Relaxed structures: LuFe4Cu3O12

One point defect at a time was put into LuFe4Cu3O12: O vacancy; Fe vacancy. The perfect cell has 40 atoms. Its lattice was held, and the atoms relaxed.

LuFe4Cu3O12 (Im-3), spin-polarized, relaxed in r2SCAN (doubtful):
{"group": "Im-3", "cell": {"a": 7.266}, "sites": [["Cu", "6b", 0, 0, 0.5], ["Fe", "8c", 0.25, 0.25, 0.25], ["Lu", "2a", 0, 0, 0], ["O", "24g", 0, 0.2999, 0.1744]]}

LuFe4Cu3O12 (Im-3), spin-polarized, relaxed in PBEsol (doubtful):
{"group": "Im-3", "cell": {"a": 7.081}, "sites": [["Cu", "6b", 0, 0, 0.5], ["Fe", "8c", 0.25, 0.25, 0.25], ["Lu", "2a", 0, 0, 0], ["O", "24g", 0, 0.2994, 0.176]]}

A neutral O vacancy in LuFe4Cu3O12 (Im-3), 40-atom cell, spin-polarized, relaxed in r2SCAN (doubtful):
39
Lattice="0 -7.2661 0 0 0 7.2661 -7.2661 0 0" pbc="T T T"
Cu -3.606 -7.181 0
O -5.085 -5.98 0
Cu -3.667 -3.689 0
Cu -0.064 -3.654 0
O -5.143 -1.3 0
O -2.098 -1.031 0
Lu -7.146 -0.091 0
O -0.102 -5.138 1.228
O -0.01 -2.196 1.272
O -2.375 -3.717 1.405
O -4.92 -3.635 1.461
Fe -5.47 -5.461 1.819
Fe -5.446 -1.837 1.81
Fe -1.819 -1.808 1.796
Fe -1.813 -5.449 1.888
O -1.274 -7.185 2.186
O -6.001 -0.033 2.174
O -3.566 -5.848 2.355
O -3.637 -1.492 2.359
Cu -7.265 -7.25 3.633
O -5.807 -4.894 3.633
O -1.415 -4.778 3.633
Cu -7.239 -3.578 3.633
Lu -3.646 -3.603 3.633
O -5.787 -2.358 3.633
O -1.443 -2.316 3.633
Cu -3.602 -0.038 3.633
O -3.566 -5.848 4.911
O -3.637 -1.492 4.907
O -1.274 -7.185 5.08
O -6.001 -0.033 5.092
Fe -5.47 -5.461 5.447
Fe -1.813 -5.449 5.378
Fe -5.446 -1.837 5.456
Fe -1.819 -1.808 5.47
O -4.92 -3.635 5.805
O -2.375 -3.717 5.861
O -0.102 -5.138 6.038
O -0.01 -2.196 5.995

A neutral O vacancy in LuFe4Cu3O12 (Im-3), 40-atom cell, spin-polarized, relaxed in PBEsol (doubtful):
39
Lattice="0 -7.0812 0 0 0 7.0812 -7.0812 0 0" pbc="T T T"
Cu -3.422 -6.947 0
O -4.896 -5.788 0
Cu -3.553 -3.573 0
Cu -0.029 -3.563 0
O -4.963 -1.248 0
O -2.024 -1.084 0
Lu -6.979 -0.067 0
O -0.047 -5.009 1.214
O -0.003 -2.138 1.255
O -2.282 -3.56 1.381
O -4.797 -3.549 1.435
Fe -5.339 -5.315 1.769
Fe -1.788 -5.313 1.802
Fe -5.309 -1.778 1.755
Fe -1.769 -1.758 1.762
O -1.268 -7.072 2.112
O -5.841 -0.004 2.109
O -3.552 -5.675 2.274
O -3.535 -1.434 2.283
O -5.683 -4.793 3.541
O -1.404 -4.773 3.541
Lu -3.573 -3.514 3.541
Cu -0.002 -3.526 3.541
O -5.651 -2.291 3.541
O -1.45 -2.306 3.541
Cu -3.558 -0.013 3.541
Cu -0.011 -0.01 3.541
O -3.552 -5.675 4.807
O -3.535 -1.434 4.798
O -1.268 -7.072 4.969
O -5.841 -0.004 4.972
Fe -5.339 -5.315 5.312
Fe -1.788 -5.313 5.279
Fe -5.309 -1.778 5.326
Fe -1.769 -1.758 5.319
O -4.797 -3.549 5.646
O -2.282 -3.56 5.7
O -0.003 -2.138 5.827
O -0.047 -5.009 5.868

A neutral Fe vacancy in LuFe4Cu3O12 (Im-3), 40-atom cell, spin-polarized, relaxed in r2SCAN:
{"group": "R-3", "cell": {"a": 10.276, "c": 12.585}, "sites": [["Cu", "18f", 0.003, 0.5004, 0.7466], ["Fe", "3b", 0, 0, 0.5], ["Fe", "9d", 0, 0.5, 0.5], ["Fe", "9e", 0, 0.5, 0], ["Lu", "6c", 0, 0, 0.2105], ["O", "18f", 0.0207, 0.1698, 0.4108], ["O", "18f", 0.024, 0.1784, 0.9073], ["O", "18f", 0.0378, 0.2493, 0.2024], ["O", "18f", 0.0422, 0.2566, 0.7082]]}

A neutral Fe vacancy in LuFe4Cu3O12 (Im-3), 40-atom cell, spin-polarized, relaxed in PBEsol (doubtful):
{"group": "R-3", "cell": {"a": 10.014, "c": 12.265}, "sites": [["Cu", "18f", 0.0035, 0.5032, 0.7492], ["Fe", "3b", 0, 0, 0.5], ["Fe", "9d", 0, 0.5, 0.5], ["Fe", "9e", 0, 0.5, 0], ["Lu", "6c", 0, 0, 0.2257], ["O", "18f", 0.0164, 0.1606, 0.4102], ["O", "18f", 0.0233, 0.1722, 0.9066], ["O", "18f", 0.0396, 0.2601, 0.7065], ["O", "18f", 0.0431, 0.2533, 0.2076]]}
